Relaxed structures: ZnSnPSb

In ZnSnPSb, one P atom in 8 was replaced by S, Ge or Se. All runs used one cell of 32 atoms, in which the atoms and the lattice relaxed.

ZnSnPSb (Cc), relaxed in r2SCAN+D3(BJ)-ATM:
{"group": "Cc", "cell": {"a": 8.429, "b": 8.443, "c": 7.261, "beta": 125.36}, "sites": [["P", "4a", 0.1568, 0.3655, 0.2492], ["Sb", "4a", 0.1323, 0.1098, 0.7507], ["Sn", "4a", 0.0384, 0.3884, 0.5003], ["Zn", "4a", 0.0008, 0.1494, 0.9997]]}

S substituting for P in ZnSnPSb (Cc), 1 in 8, relaxed in r2SCAN:
32
Lattice="0.0162 8.5028 -0.0402 -8.4803 -4.2958 6.0513 8.4759 4.2394 5.9153" pbc="T T T"
Sb 0.09 7.575 1.425
P 0.282 3.103 1.462
Zn 2.135 2.93 2.948
Zn -2.086 7.269 2.925
Sn -1.772 3.325 2.969
Sn 2.375 7.44 3.048
P -1.772 5.442 4.392
P 2.399 9.604 4.42
Sb -2.057 0.961 4.48
P -6.096 1.137 4.513
Sb 2.168 5.076 4.525
Sb -6.258 5.183 4.491
Sn -3.823 5.21 5.94
Zn 4.254 9.746 5.915
Zn -8.428 -3.015 6.022
Sn -8.156 0.891 6.015
Sn 0.318 0.921 5.982
Zn -4.219 1.179 5.977
Sn 4.58 5.175 5.952
Zn 0.003 5.504 5.966
P 4.495 3.09 7.43
P 0.285 7.336 7.438
Sb 4.302 7.55 7.423
Sb -4.187 -0.949 7.518
Sb 0.019 3.293 7.461
S -4.035 3.002 7.565
Sn 2.431 3.281 8.945
Zn 2.144 7.218 8.93
Sn -1.779 7.507 8.941
Zn -2.077 2.896 9.022
Sb -2.077 5.141 10.445
P -1.84 1.066 10.493

S substituting for P in ZnSnPSb (Cc), 1 in 8, relaxed in PBEsol:
32
Lattice="0.0101 8.4582 -0.0307 -8.4318 -4.2607 5.9988 8.4327 4.2176 5.8805" pbc="T T T"
Sb 0.064 7.552 1.428
P 0.288 3.082 1.457
Zn 2.118 2.902 2.931
Zn -2.086 7.216 2.924
Sn -1.766 3.297 2.952
Sn 2.361 7.402 3.028
P -1.76 5.406 4.379
P 2.398 9.56 4.398
Sb -2.048 0.937 4.453
P -6.05 1.141 4.485
Sb 2.146 5.033 4.495
Sb -6.255 5.137 4.464
Sn 0.329 0.931 5.941
Zn -4.189 1.207 5.937
Sn -3.821 5.211 5.895
Sn 4.558 5.155 5.915
Zn 0.002 5.493 5.932
Zn 4.229 9.709 5.884
Zn -8.4 -2.973 5.972
Sn -8.113 0.905 5.971
P 4.488 3.069 7.382
Sb 0.024 3.302 7.415
P 0.298 7.301 7.391
Sb 4.267 7.528 7.38
Sb -4.17 -0.915 7.471
S -3.992 3.032 7.476
Zn -2.074 2.892 8.937
Sn 2.431 3.264 8.893
Zn 2.132 7.166 8.873
Sn -1.762 7.473 8.885
P -1.822 1.084 10.404
Sb -2.074 5.108 10.374

S substituting for P in ZnSnPSb (Cc), 1 in 8, relaxed in HSE06:
32
Lattice="0.0292 8.5065 -0.0631 -8.4823 -4.3268 6.0721 8.4949 4.2384 5.9371" pbc="T T T"
Sb 0.137 7.575 1.395
P 0.282 3.125 1.456
Zn 2.157 2.912 2.947
Zn -2.064 7.299 2.886
Sn -1.756 3.335 2.968
Sn 2.368 7.399 3.062
P -1.747 5.456 4.356
P 2.401 9.562 4.414
Sb -2.046 0.985 4.49
P -6.109 1.108 4.516
Sb 2.2 5.058 4.548
Sb -6.198 5.203 4.476
Sn -3.766 5.164 5.933
Zn 4.278 9.731 5.916
Zn -8.398 -3.041 6.025
Sn -8.157 0.864 6.018
Sn 0.314 0.903 5.999
Zn -4.225 1.153 6.006
Sn 4.601 5.171 5.967
Zn 0.011 5.485 5.974
P 4.489 3.103 7.448
P 0.291 7.341 7.449
Sb 4.348 7.532 7.442
Sb -4.164 -1.001 7.525
Sb 0.028 3.262 7.477
S -4.077 2.952 7.648
Sn -1.769 7.478 8.945
Sn 2.433 3.273 8.96
Zn 2.167 7.221 8.951
Zn -2.078 2.851 9.058
P -1.828 1.006 10.539
Sb -2.039 5.125 10.461

Ge substituting for P in ZnSnPSb (Cc), 1 in 8, relaxed in r2SCAN:
32
Lattice="-0.0012 8.4312 -0.0116 -8.4666 -4.2225 6.007 8.5246 4.2061 5.9882" pbc="T T T"
Zn 0.045 1.236 0.036
P 0.289 3.097 1.49
Sb 0.096 7.508 1.537
Zn -2.101 7.165 2.934
Zn 2.141 2.982 3.006
Sn -1.784 3.299 2.978
Sn 2.488 7.492 3.007
Sb -2.029 0.923 4.462
P -6.111 1.132 4.45
Sb -6.283 5.168 4.495
Sb 2.176 5.152 4.529
P -1.841 5.382 4.467
P 2.385 9.574 4.496
Zn -4.241 1.202 5.871
Sn -8.144 0.96 6.008
Sn 0.325 0.959 6.003
Sn -3.89 5.092 5.971
Sn 4.584 5.146 5.984
Zn -0.004 5.475 5.99
Zn 4.254 9.683 5.965
Sb -4.168 -0.928 7.482
Ge -3.815 2.958 7.541
P 4.557 3.071 7.478
Sb 0.073 3.302 7.515
P 0.287 7.305 7.477
Sb 4.341 7.501 7.49
Sn 2.476 3.263 8.946
Zn 2.153 7.192 8.967
Sn -1.781 7.479 8.976
Zn -1.982 2.894 9.108
Sb -2.015 5.132 10.513
P -1.765 1.069 10.563

Ge substituting for P in ZnSnPSb (Cc), 1 in 8, relaxed in PBEsol:
32
Lattice="-0.0008 8.3807 -0.0127 -8.4145 -4.1984 5.9716 8.4794 4.1806 5.9621" pbc="T T T"
Zn 0.046 1.236 0.043
P 0.301 3.077 1.481
Sb 0.096 7.479 1.54
Zn -2.091 7.108 2.912
Zn 2.13 2.959 2.989
Sn -1.769 3.277 2.961
Sn 2.491 7.44 2.993
Sb -2.022 0.9 4.433
P -6.072 1.132 4.414
P -1.823 5.357 4.445
Sb -6.252 5.122 4.471
Sb 2.154 5.107 4.511
P 2.383 9.524 4.467
Zn -4.221 1.201 5.822
Sn -3.864 5.057 5.947
Zn 4.226 9.636 5.932
Sn -8.095 0.963 5.973
Sn 0.327 0.962 5.97
Sn 4.559 5.118 5.959
Zn -0.009 5.455 5.956
Sb -4.151 -0.905 7.436
P 4.545 3.044 7.441
P 0.3 7.259 7.434
Ge -3.761 2.916 7.499
Sb 0.062 3.302 7.477
Sb 4.311 7.474 7.455
Sn 2.465 3.236 8.897
Zn 2.14 7.144 8.917
Sn -1.767 7.428 8.924
Zn -1.952 2.859 9.078
P -1.734 1.054 10.519
Sb -2.01 5.086 10.46

Ge substituting for P in ZnSnPSb (Cc), 1 in 8, relaxed in HSE06:
32
Lattice="0.0006 8.4592 -0.0148 -8.4631 -4.2406 6.0052 8.5484 4.2197 6.0218" pbc="T T T"
Zn 0.049 1.238 0.037
P 0.281 3.127 1.493
Sb 0.121 7.524 1.54
Zn -2.102 7.189 2.934
Zn 2.153 2.988 3.017
Sn -1.782 3.309 2.983
Sn 2.491 7.508 3.031
P -6.128 1.118 4.442
Sb -1.999 0.938 4.464
Sb -6.257 5.194 4.487
Sb 2.212 5.17 4.547
P -1.846 5.385 4.468
P 2.385 9.586 4.51
Zn -4.237 1.197 5.865
Sn -8.144 0.962 6.009
Sn 0.332 0.961 6.021
Sn -3.884 5.111 5.982
Sn 4.602 5.162 6.016
Zn 0.006 5.492 6.001
Zn 4.275 9.71 5.987
Sb -4.134 -0.938 7.49
Ge -3.809 2.975 7.547
P 4.562 3.096 7.505
Sb 0.105 3.302 7.528
P 0.293 7.346 7.493
Sb 4.386 7.514 7.515
Sn 2.491 3.268 8.977
Zn 2.18 7.218 8.99
Sn -1.765 7.499 8.995
Zn -1.963 2.897 9.135
Sb -1.972 5.158 10.531
P -1.755 1.047 10.589

Se substituting for P in ZnSnPSb (Cc), 1 in 8, relaxed in r2SCAN:
32
Lattice="0.0134 8.515 -0.0317 -8.5117 -4.2933 6.0737 8.4998 4.2486 5.9354" pbc="T T T"
P 0.279 3.11 1.473
Sb 0.084 7.586 1.45
Zn -2.092 7.271 2.925
Zn 2.128 2.942 2.966
Sn -1.784 3.33 2.977
Sn 2.338 7.477 3.114
P -1.775 5.451 4.407
Sb -2.049 0.951 4.471
P -6.135 1.128 4.509
Sb -6.309 5.199 4.499
P 2.381 9.645 4.474
Sb 2.162 5.084 4.554
Zn -4.236 1.109 5.926
Sn -3.856 5.275 5.905
Sn 0.299 0.941 6.018
Sn 4.585 5.183 5.975
Zn -0.006 5.519 5.997
Zn 4.254 9.768 5.951
Zn -8.456 -3.018 6.064
Sn -8.175 0.909 6.054
P 4.504 3.098 7.459
Sb 0.012 3.313 7.497
P 0.275 7.355 7.471
Sb 4.308 7.562 7.452
Sb -4.207 -0.954 7.555
Se -4.027 3.049 7.559
Sn 2.427 3.288 8.955
Zn 2.144 7.233 8.959
Sn -1.787 7.522 8.983
Zn -2.002 2.923 9.137
Sb -2.086 5.174 10.523
P -1.845 1.057 10.554

Se substituting for P in ZnSnPSb (Cc), 1 in 8, relaxed in PBEsol:
32
Lattice="0.0026 8.4727 -0.0108 -8.4651 -4.2466 6.0058 8.4698 4.2314 5.9126" pbc="T T T"
P 0.281 3.087 1.473
Sb 0.051 7.56 1.467
Zn -2.101 7.218 2.938
Zn 2.107 2.924 2.957
Sn -1.785 3.303 2.964
Sn 2.332 7.464 3.094
Sb -2.037 0.925 4.443
P -1.776 5.415 4.409
P -6.09 1.141 4.477
Sb 2.155 5.061 4.52
Sb 6.387 9.403 4.456
P 2.384 9.615 4.469
Zn -4.206 1.143 5.882
Sn -3.877 5.296 5.855
Zn 4.233 9.743 5.937
Zn -8.435 -2.968 6.004
Sn -8.135 0.934 6.004
Sn 0.315 0.957 5.977
Sn 4.572 5.174 5.951
Zn -0.001 5.526 5.955
P 4.511 3.084 7.42
Sb 0.031 3.336 7.441
P 0.291 7.328 7.431
Sb 4.281 7.552 7.42
Sb -4.189 -0.915 7.509
Se -3.964 3.087 7.467
Sn 2.436 3.288 8.903
Zn 2.137 7.191 8.907
Sn -1.767 7.5 8.934
Zn -1.978 2.94 9.055
Sb 2.15 9.39 10.378
P -1.819 1.087 10.461

Se substituting for P in ZnSnPSb (Cc), 1 in 8, relaxed in r2SCAN+D3(BJ)-ATM:
32
Lattice="0.014 8.4789 -0.0334 -8.4734 -4.2771 6.0458 8.4637 4.2301 5.9091" pbc="T T T"
Sb 0.082 7.557 1.439
P 0.281 3.098 1.465
Zn -2.083 7.242 2.909
Zn 2.121 2.926 2.951
Sn -1.775 3.318 2.963
Sn 2.325 7.439 3.1
Sb -2.041 0.946 4.45
P -1.762 5.432 4.384
P 2.375 9.601 4.449
P -6.107 1.124 4.486
Sb 2.154 5.055 4.536
Sb -6.276 5.174 4.478
Zn -4.219 1.104 5.897
Sn 4.569 5.161 5.949
Sn -3.833 5.25 5.883
Zn 4.237 9.725 5.922
Zn -8.413 -3.004 6.035
Sn -8.139 0.904 6.023
Sn 0.299 0.936 5.989
Zn -0.006 5.495 5.97
P 4.485 3.083 7.425
P 0.279 7.324 7.436
Sb 4.29 7.532 7.417
Sb -4.189 -0.946 7.521
Se -4.009 3.025 7.529
Sb 0.009 3.3 7.462
Sn 2.417 3.272 8.914
Zn 2.138 7.202 8.918
Sn -1.777 7.488 8.939
Zn -1.996 2.903 9.094
P -1.831 1.048 10.508
Sb -2.077 5.147 10.471
